Relaxed structures: Ni3Ag3Sn2

Shear strain was applied to Ni3Ag3Sn2 between [110] and [001]. The strain is the decrease of the right angle between them, in hundredths of a radian. Only the atoms relaxed in the strained cells.

Ni3Ag3Sn2 (P4mm), unstable to distortion according to a learned potential, relaxed in vdW-DF-cx (SIESTA):
{"group": "P4mm", "cell": {"a": 4.066, "c": 7.59}, "sites": [["Ag", "1b", 0.5, 0.5, 0.4816], ["Ag", "2c", 0, 0.5, 0.7599], ["Ni", "1a", 0, 0, 0.0354], ["Ni", "2c", 0, 0.5, 0.2382], ["Sn", "1a", 0, 0, 0.456], ["Sn", "1b", 0.5, 0.5, 0.0308]]}

Ni3Ag3Sn2 (P4mm), +1.5% shear strain between [110] and [001], relaxed in PBEsol (VASP):
{"group": "Cm", "cell": {"a": 5.679, "b": 5.679, "c": 7.554, "beta": 90.86}, "sites": [["Ag", "2a", 0.0025, 0, 0.4817], ["Ag", "4b", 0.2492, 0.2502, 0.7602], ["Ni", "2a", 0.4974, 0, 0.033], ["Ni", "4b", 0.2503, 0.2507, 0.239], ["Sn", "2a", 0.0024, 0.5, 0.4566], ["Sn", "2a", 0.4987, 0.5, 0.0303]]}

Ni3Ag3Sn2 (P4mm), +1.5% shear strain between [110] and [001], relaxed in vdW-DF-cx (SIESTA):
{"group": "Cm", "cell": {"a": 5.75, "b": 5.75, "c": 7.592, "beta": 90.86}, "sites": [["Ag", "2a", 0.0023, 0, 0.4815], ["Ag", "4b", 0.2495, 0.2499, 0.76], ["Ni", "2a", 0.4974, 0, 0.035], ["Ni", "4b", 0.2502, 0.2503, 0.2383], ["Sn", "2a", 0.0025, 0.5, 0.4561], ["Sn", "2a", 0.4984, 0.5, 0.0309]]}

Ni3Ag3Sn2 (P4mm), +3% shear strain between [110] and [001], relaxed in PBEsol (VASP):
{"group": "Cm", "cell": {"a": 5.679, "b": 5.679, "c": 7.555, "beta": 91.72}, "sites": [["Ag", "2a", 0.245, 0.5, 0.5185], ["Ag", "4b", 0.0016, 0.2496, 0.2397], ["Ni", "2a", 0.2552, 0, 0.9669], ["Ni", "4b", 0.4993, 0.2514, 0.7611], ["Sn", "2a", 0.2451, 0, 0.5435], ["Sn", "2a", 0.2527, 0.5, 0.9695]]}

Ni3Ag3Sn2 (P4mm), +3% shear strain between [110] and [001], relaxed in vdW-DF-cx (SIESTA):
{"group": "Cm", "cell": {"a": 5.751, "b": 5.75, "c": 7.593, "beta": 91.72}, "sites": [["Ag", "2a", 0.2457, 0.5, 0.5184], ["Ag", "4b", 0.0012, 0.2501, 0.2399], ["Ni", "2a", 0.2543, 0, 0.9652], ["Ni", "4b", 0.4996, 0.2506, 0.7617], ["Sn", "2a", 0.2454, 0, 0.5441], ["Sn", "2a", 0.2532, 0.5, 0.9691]]}

Ni3Ag3Sn2 (P4mm), +4.5% shear strain between [110] and [001], relaxed in PBEsol (VASP):
{"group": "Cm", "cell": {"a": 5.68, "b": 5.679, "c": 7.556, "beta": 92.58}, "sites": [["Ag", "2a", 0.2425, 0.5, 0.5189], ["Ag", "4b", 0.0026, 0.2495, 0.2395], ["Ni", "2a", 0.2577, 0, 0.9668], ["Ni", "4b", 0.499, 0.252, 0.7611], ["Sn", "2a", 0.2426, 0, 0.5437], ["Sn", "2a", 0.2541, 0.5, 0.9693]]}

Ni3Ag3Sn2 (P4mm), +4.5% shear strain between [110] and [001], relaxed in vdW-DF-cx (SIESTA):
{"group": "Cm", "cell": {"a": 5.751, "b": 5.75, "c": 7.594, "beta": 92.58}, "sites": [["Ag", "2a", 0.2435, 0.5, 0.5189], ["Ag", "4b", 0.0022, 0.2501, 0.2397], ["Ni", "2a", 0.2564, 0, 0.9656], ["Ni", "4b", 0.4992, 0.2515, 0.7616], ["Sn", "2a", 0.2431, 0, 0.5441], ["Sn", "2a", 0.2543, 0.5, 0.9687]]}
